Cubic ZnPtAs from first principles

ZnPtAs was modelled from MgPtAs (F-43m) by replacing Mg by Zn.

How was it computed?
Structure relaxed by r2SCAN in our DFT code. Relaxed separately: the hybrid HSE06 (our DFT code).

Computing times, on virtual CPUs of a shared AMD EPYC server
Method | k-points | One run
r2SCAN (our DFT code) | 10×10×10 | 19 s on 1 CPU
SCAN (VASP) | 10×10×10 | not given
HSE06 (our DFT code) | 8×8×8 | 37 s on 2 CPUs
HSE03+SOC (our DFT code) | 8×8×8 | 82 s on 8 CPUs
One run is the wall time to compute the 3-atom cell from scratch, at fixed geometry with those k-points, plus any analysis of its bands, orbitals and charges, which differs between methods.

The plasma energy is the unscreened one, from the bands' slopes on the Fermi surface, which was sampled on a fine grid of its own, and not on the k-mesh. It is not the plasmon's energy, which is shifted by transitions between bands. Among metals that have been measured, Drude fits to optical data mostly come within 10% of such values for simple and noble metals. They are up to about 40% lower for transition metals and their compounds, and lower still for strongly correlated ones. Spin-orbit coupling can matter with Pt: in tests on metals with 5d elements, it lowered the plasma energy by 5% typically and 17% at most. The resistivity is only the part that phonons cause in a perfect, ordered crystal, by the Boltzmann equation with harmonic phonons and no thermal expansion. ABINIT's is scaled to our DFT code's PBEsol plasma energy. In tests, half of 74 compounds measured 1.1 to 2 times r2SCAN's value, or 1.2 to 2.1 times PBEsol's, in part from their defects. A quarter measured more, carbides often several times as much, and a few about a third less than was computed. Spin-orbit coupling is left out, and can matter with Pt: in tests with Ta, W, Re, Ir and Pt, leaving it out put the resistivity 4 to 36% low. HSE06 tends to make a metal's bands too wide and its moments too large, so a GGA is often nearer to measurement.

Where are the atoms?
data_ZnPtAs
_symmetry_space_group_name_H-M 'F-43m'
_symmetry_Int_Tables_number 216
_cell_length_a 5.959
_cell_length_b 5.959
_cell_length_c 5.959
_cell_angle_alpha 90
_cell_angle_beta 90
_cell_angle_gamma 90
loop_
_atom_site_label
_atom_site_fract_x
_atom_site_fract_y
_atom_site_fract_z
Zn1 0 0 0
As1 0 0 0.5
Pt1 0.25 0.25 0.25

What does the calculation predict?
Property | Method and value
Formation energy (eV/atom) | r2SCAN gives −0.374, HSE06 gives −0.449
Volume per atom (Å³) | r2SCAN gives 17.64, HSE06 gives 17.65
Resistivity from phonons at 300 K (mean over directions), in μΩ cm | r2SCAN gives 35.7
Drude plasma energy (mean over directions), in eV | r2SCAN gives 6.27

It has no band gap in r2SCAN, and the states at the Fermi level are mainly As p and Pt d. It has none in HSE06 or HSE03+SOC either. In ABINIT, PBEsol gives a resistivity from phonons at 300 K (mean over directions) of 26.7 μΩ cm (while in our DFT code it gives 31.8 μΩ cm).

What is known of its stability?
At 0 K, r2SCAN finds no imaginary vibration in a supercell of 192 atoms, though the machine-learned potential PET-OMat-S finds almost no stiffness against one strain.